Relaxed structures: La2Rh3PdSn2

In La2Rh3PdSn2, one Sn atom in 8 (next to 3 Pd and 3 Rh) was replaced by Al or In. All runs used one cell of 32 atoms, in which the atoms and the lattice relaxed.

La2Rh3PdSn2 (P3m1), relaxed in r2SCAN (VASP):
{"group": "P3m1", "cell": {"a": 4.555, "c": 9.528}, "sites": [["La", "1a", 0, 0, 0.9992], ["La", "1b", "1/3", "2/3", 0.49], ["Pd", "1b", "1/3", "2/3", 0.8189], ["Rh", "1a", 0, 0, 0.3131], ["Rh", "1a", 0, 0, 0.6744], ["Rh", "1b", "1/3", "2/3", 0.1699], ["Sn", "1c", "2/3", "1/3", 0.2425], ["Sn", "1c", "2/3", "1/3", 0.7337]]}

La2Rh3PdSn2 (P3m1), relaxed in PBEsol (VASP):
{"group": "P3m1", "cell": {"a": 4.517, "c": 9.339}, "sites": [["La", "1a", 0, 0, 0.0011], ["La", "1b", "1/3", "2/3", 0.5101], ["Pd", "1b", "1/3", "2/3", 0.1781], ["Rh", "1a", 0, 0, 0.3297], ["Rh", "1a", 0, 0, 0.6821], ["Rh", "1b", "1/3", "2/3", 0.8337], ["Sn", "1c", "2/3", "1/3", 0.2657], ["Sn", "1c", "2/3", "1/3", 0.7577]]}

Al substituting for Sn (next to 3 Pd and 3 Rh) in La2Rh3PdSn2 (P3m1), 1 in 8, relaxed in r2SCAN (VASP):
{"group": "P3m1", "cell": {"a": 9.042, "c": 9.59}, "sites": [["Al", "1a", 0, 0, 0.7353], ["La", "1b", "1/3", "2/3", 0.4905], ["La", "1c", "2/3", "1/3", 0.9978], ["La", "3d", 0.1658, 0.3317, 0.9986], ["La", "3d", 0.329, 0.1645, 0.4908], ["Pd", "1b", "1/3", "2/3", 0.8205], ["Pd", "3d", 0.3238, 0.1619, 0.8159], ["Rh", "1b", "1/3", "2/3", 0.1694], ["Rh", "1c", "2/3", "1/3", 0.3153], ["Rh", "1c", "2/3", "1/3", 0.6714], ["Rh", "3d", 0.161, 0.3219, 0.677], ["Rh", "3d", 0.1668, 0.3337, 0.3141], ["Rh", "3d", 0.3337, 0.1669, 0.1689], ["Sn", "1a", 0, 0, 0.241], ["Sn", "3d", 0.0001, 0.5, 0.7341], ["Sn", "3d", 0.5002, 0.0005, 0.2426]]}

Al substituting for Sn (next to 3 Pd and 3 Rh) in La2Rh3PdSn2 (P3m1), 1 in 8, relaxed in PBEsol (VASP):
{"group": "P3m1", "cell": {"a": 8.975, "c": 9.383}, "sites": [["Al", "1a", 0, 0, 0.7358], ["La", "1b", "1/3", "2/3", 0.4912], ["La", "1c", "2/3", "1/3", 0.9969], ["La", "3d", 0.166, 0.3319, 0.9983], ["La", "3d", 0.329, 0.1645, 0.4906], ["Pd", "1b", "1/3", "2/3", 0.8234], ["Pd", "3d", 0.3241, 0.162, 0.8192], ["Rh", "1b", "1/3", "2/3", 0.1667], ["Rh", "1c", "2/3", "1/3", 0.3193], ["Rh", "1c", "2/3", "1/3", 0.6676], ["Rh", "3d", 0.1613, 0.3226, 0.6727], ["Rh", "3d", 0.1668, 0.3336, 0.3189], ["Rh", "3d", 0.3338, 0.1669, 0.165], ["Sn", "1a", 0, 0, 0.2409], ["Sn", "3d", 0.0001, 0.5, 0.7341], ["Sn", "3d", 0.5002, 0.0005, 0.243]]}

In substituting for Sn (next to 3 Pd and 3 Rh) in La2Rh3PdSn2 (P3m1), 1 in 8, relaxed in r2SCAN (VASP):
{"group": "P3m1", "cell": {"a": 9.106, "c": 9.537}, "sites": [["In", "1a", 0, 0, 0.7382], ["La", "1b", "1/3", "2/3", 0.4903], ["La", "1c", "2/3", "1/3", 0.9997], ["La", "3d", 0.1671, 0.3343, 0.9992], ["La", "3d", 0.3319, 0.166, 0.4893], ["Pd", "1b", "1/3", "2/3", 0.8222], ["Pd", "3d", 0.3356, 0.1678, 0.8182], ["Rh", "1b", "1/3", "2/3", 0.1687], ["Rh", "1c", "2/3", "1/3", 0.318], ["Rh", "1c", "2/3", "1/3", 0.668], ["Rh", "3d", 0.1667, 0.3335, 0.3125], ["Rh", "3d", 0.1681, 0.3362, 0.6756], ["Rh", "3d", 0.3342, 0.1671, 0.1696], ["Sn", "1a", 0, 0, 0.2406], ["Sn", "3d", 0.5003, 0.0006, 0.2427], ["Sn", "3d", 0.5003, 0.0007, 0.7334]]}

In substituting for Sn (next to 3 Pd and 3 Rh) in La2Rh3PdSn2 (P3m1), 1 in 8, relaxed in PBEsol (VASP):
{"group": "P3m1", "cell": {"a": 9.035, "c": 9.333}, "sites": [["In", "1a", 0, 0, 0.7386], ["La", "1b", "1/3", "2/3", 0.4903], ["La", "1c", "2/3", "1/3", 0.9989], ["La", "3d", 0.167, 0.334, 0.9987], ["La", "3d", 0.3317, 0.1659, 0.4896], ["Pd", "1b", "1/3", "2/3", 0.8243], ["Pd", "3d", 0.3354, 0.1677, 0.8217], ["Rh", "1b", "1/3", "2/3", 0.1659], ["Rh", "1c", "2/3", "1/3", 0.3208], ["Rh", "1c", "2/3", "1/3", 0.6659], ["Rh", "3d", 0.1666, 0.3333, 0.3178], ["Rh", "3d", 0.1679, 0.3359, 0.6705], ["Rh", "3d", 0.3339, 0.1669, 0.1659], ["Sn", "1a", 0, 0, 0.2407], ["Sn", "3d", 0.5002, 0.0004, 0.2427], ["Sn", "3d", 0.5002, 0.0005, 0.7338]]}
